Sc2GaAl3N6 (Cm)

The starting structure is that of AlN (P6_3mc), with 1/6 of the Al replaced by Ga and 1/3 of the Al replaced by Sc in one ordered arrangement.

Method
We optimised the atoms and lattice with plane-wave PBEsol in VASP, keeping the symmetry. We then ran r2SCAN+rVV10 (VASP) on the result. For comparison we relaxed it with the machine-learned potential SevenNet-l3i5.

Computing times, on virtual CPUs of a shared server
Method | k-points | One run
PBEsol (VASP) | 8×8×4 | 4 min on 2 CPUs
r2SCAN+rVV10 (VASP) | 8×8×4 | 10 min on 2 CPUs
SevenNet-l3i5 | n/a | 1.2 s on 1 CPU
One run is the wall time to compute the 12-atom cell from scratch, at fixed geometry with those k-points, plus any analysis of its bands, orbitals and charges, which differs between methods.

Properties
Property | Method and value
Band gap (eV) | PBEsol gives 3.11, r2SCAN+rVV10 gives 3.64
Formation energy (eV/atom) | PBEsol gives −1.377, SevenNet-l3i5 gives −1.295
Volume per atom (Å³) | PBEsol gives 11.79, SevenNet-l3i5 gives 12.08
Bulk modulus (GPa) | SevenNet-l3i5 gives 166
Harmonic-mean electron mass (m_e) | PBEsol gives 0.288

In PBEsol the gap is direct; the valence edge is mainly N p.

Stability
At 0 K, SevenNet-l3i5 finds no imaginary vibration in a supercell of 24 atoms.

Structure
The crystal is monoclinic (Cm). Its primitive cell in POSCAR format:
Sc2GaAl3N6
1.0
0 -3.2537 0
-1.2889 1.6268 -5.6885
7.6461 0 -0.0008
N Al Sc Ga
6 3 2 1
Direct
0.1556 0.3112 0.171
0.4168 0.8337 0.2429
0.477 0.954 0.8348
0.7604 0.5207 0.9036
0.8267 0.6535 0.5345
0.0948 0.1895 0.583
0.2778 0.5557 0.0479
0.6097 0.2195 0.7224
0.8894 0.7787 0.7784
0.2309 0.4618 0.4411
0.5539 0.1077 0.1037
0.9471 0.8941 0.3967

Sc has 4 N at 2.01 to 2.11 Å; Al has 4 N at 1.85 to 1.98 Å; Ga has 4 N at 1.93 to 1.99 Å.